Relaxed structures: PtPd

The outermost plane of Pd on both faces of a (100) film of PtPd was replaced by Co, Ni or Au. The film has 8 atoms in its cell. They relaxed, at the in-plane lattice that an earlier step gave it.

A (100) film of PtPd, about 9 Å thick ({111} on the underlying cubic axes), relaxed in PBE (VASP):
8
Lattice="2.7902 0 0 0 4.8471 0 0 0 19.8524" pbc="T T F"
Pd 0 1.654 6.471
Pt 1.395 4.073 6.541
Pt 0 0.01 8.779
Pd 1.395 2.426 8.811
Pd 1.395 0.808 11.042
Pt 0 3.224 11.073
Pt 1.395 4.009 13.312
Pd 0 1.58 13.382

A (100) film of PtPd, about 9 Å thick ({111} on the underlying cubic axes), with Co for the outermost Pd, spin-polarized, relaxed in PBE (VASP):
8
Lattice="2.7902 0 0 0 4.8471 0 0 0 19.914" pbc="T T F"
Pt 1.395 4.006 6.575
Co 0 1.609 6.722
Pt 0 0.007 8.774
Pd 1.395 2.414 8.822
Pd 1.395 0.82 11.092
Pt 0 3.228 11.14
Co 0 1.625 13.192
Pt 1.395 4.075 13.339

A (100) film of PtPd, about 9 Å thick ({111} on the underlying cubic axes), with Ni for the outermost Pd, spin-polarized, relaxed in PBE (VASP):
8
Lattice="2.7902 0 0 0 4.8471 0 0 0 19.914" pbc="T T F"
Pt 1.395 4.028 6.594
Ni 0 1.612 6.705
Pt 0 0.014 8.793
Pd 1.395 2.421 8.834
Pd 1.395 0.813 11.08
Pt 0 3.22 11.121
Ni 0 1.622 13.209
Pt 1.395 4.053 13.32

A (100) film of PtPd, about 9 Å thick ({111} on the underlying cubic axes), with Au for the outermost Pd, relaxed in PBE (VASP):
8
Lattice="2.7902 0 0 0 4.8471 0 0 0 19.914" pbc="T T F"
Au 0 1.687 6.322
Pt 1.395 4.104 6.554
Pt 0 0.007 8.811
Pd 1.395 2.415 8.814
Pd 1.395 0.819 11.1
Pt 0 3.228 11.103
Pt 1.395 3.978 13.36
Au 0 1.547 13.592
